Relaxed structures: Ba3SrRu2O9

In Ba3SrRu2O9, every Ru atom was replaced by Nb, Ta or Bi. Each began in the structure of Ba3SrRu2O9, and the atoms and the lattice relaxed within its symmetry.

Ba3SrBi2O9 (P-3m1), unstable to distortion according to a learned potential, relaxed in r2SCAN (VASP):
{"group": "P-3m1", "cell": {"a": 6.146, "c": 7.652}, "sites": [["Ba", "1a", 0, 0, 0], ["Ba", "2d", "1/3", "2/3", 0.6732], ["Bi", "2d", "1/3", "2/3", 0.1653], ["O", "3e", 0, 0.5, 0], ["O", "6i", 0.1731, 0.3462, 0.3101], ["Sr", "1b", 0, 0, 0.5]]}

Ba3SrNb2O9 (P-3m1), held on the lattice of Ba3SrRu2O9, relaxed in PBEsol (VASP):
{"group": "P-3m1", "cell": {"a": 5.804, "c": 7.284}, "sites": [["Ba", "1a", 0, 0, 0], ["Ba", "2d", "1/3", "2/3", 0.6769], ["Nb", "2d", "1/3", "2/3", 0.1634], ["O", "3e", 0, 0.5, 0], ["O", "6i", 0.1766, 0.3533, 0.3043], ["Sr", "1b", 0, 0, 0.5]]}
